Relaxed structures: Mo3ReS8

In Mo3ReS8 at 1.5 GPa, every Mo atom was replaced by V, Nb or W. Each began in the structure of Mo3ReS8, and the atoms and the lattice relaxed at 1.5 GPa within its symmetry.

Mo3ReS8 (P-6m2), at 1.5 GPa, relaxed in PBE+D3(BJ) (GPAW):
{"group": "P-6m2", "cell": {"a": 3.127, "c": 23.594}, "sites": [["Mo", "1e", "2/3", "1/3", 0], ["Mo", "2h", "1/3", "2/3", 0.2512], ["Re", "1f", "2/3", "1/3", 0.5], ["S", "2h", "1/3", "2/3", 0.0665], ["S", "2h", "1/3", "2/3", 0.4333], ["S", "2i", "2/3", "1/3", 0.1846], ["S", "2i", "2/3", "1/3", 0.3178]]}

V3ReS8 (P-6m2), at 1.5 GPa, spin-polarized, relaxed in PBE+D3(BJ) (GPAW):
{"group": "P-6m2", "cell": {"a": 3.126, "c": 22.681}, "sites": [["Re", "1f", "2/3", "1/3", 0.5], ["S", "2h", "1/3", "2/3", 0.0655], ["S", "2h", "1/3", "2/3", 0.431], ["S", "2i", "2/3", "1/3", 0.1861], ["S", "2i", "2/3", "1/3", 0.3164], ["V", "1e", "2/3", "1/3", 0], ["V", "2h", "1/3", "2/3", 0.2508]]}

Nb3ReS8 (P-6m2), at 1.5 GPa, relaxed in PBE+D3(BJ) (GPAW):
{"group": "P-6m2", "cell": {"a": 3.262, "c": 23.115}, "sites": [["Nb", "1e", "2/3", "1/3", 0], ["Nb", "2h", "1/3", "2/3", 0.253], ["Re", "1f", "2/3", "1/3", 0.5], ["S", "2h", "1/3", "2/3", 0.068], ["S", "2h", "1/3", "2/3", 0.436], ["S", "2i", "2/3", "1/3", 0.1856], ["S", "2i", "2/3", "1/3", 0.3216]]}

W3ReS8 (P-6m2), at 1.5 GPa, relaxed in PBE+D3(BJ) (GPAW):
{"group": "P-6m2", "cell": {"a": 3.134, "c": 23.714}, "sites": [["Re", "1f", "2/3", "1/3", 0.5], ["S", "2h", "1/3", "2/3", 0.0666], ["S", "2h", "1/3", "2/3", 0.4339], ["S", "2i", "2/3", "1/3", 0.1847], ["S", "2i", "2/3", "1/3", 0.318], ["W", "1e", "2/3", "1/3", 0], ["W", "2h", "1/3", "2/3", 0.2513]]}
